Crystal record: Hf4Ga3Al (Pmmm)

Hf4Ga3Al was modelled from Ti4Ga3Al (Pmmm; itself made from TiGa by substitution) by replacing Ti by Hf.

Method
The geometry is from PBEsol (Quantum ESPRESSO, 50 Ry cutoff) under symmetry constraints. Single-point runs followed with rSCAN (VASP). Values from the machine-learned potential MACE-MPA-0 follow a separate relaxation.

Computing times, on virtual CPUs of a shared server
Method | k-points | One run
PBEsol (Quantum ESPRESSO) | 14×7×5 | 3.6 min on 8 CPUs
rSCAN (VASP) | 14×7×5 | not given
MACE-MPA-0 | n/a | under 1 s on 1 CPU
One run is the wall time to compute the 8-atom cell from scratch, at fixed geometry with those k-points, plus any analysis of its bands, orbitals and charges, which differs between methods.

The density of states is a broadened average over interpolated bands, and can be 20% or more from the value at the Fermi level itself.

Structure
The crystal is orthorhombic (Pmmm). Its primitive cell in extended XYZ format, in Å:
8
Lattice="2.9841 0 0 0 5.9579 0 0 0 8.0345" pbc="T T T"
Al 0 0 0
Hf 1.492 1.493 2.03
Hf 1.492 1.493 6.004
Hf 1.492 4.465 2.03
Hf 1.492 4.465 6.004
Ga 0 0 4.017
Ga 0 2.979 0
Ga 0 2.979 4.017

Properties
Property | Method and value
Formation energy (eV/atom) | PBEsol gives −0.421, MACE-MPA-0 gives −0.394
Volume per atom (Å³) | PBEsol gives 17.86, MACE-MPA-0 gives 18.40
Bulk modulus (GPa) | MACE-MPA-0 gives 109
Density of states at E_F (states/eV per atom) | PBEsol gives 0.70, rSCAN gives 0.63

It has no band gap in PBEsol, and the states at the Fermi level are mainly Hf d.

Stability
At 0 K, MACE-MPA-0 finds no imaginary vibration in a supercell of 64 atoms.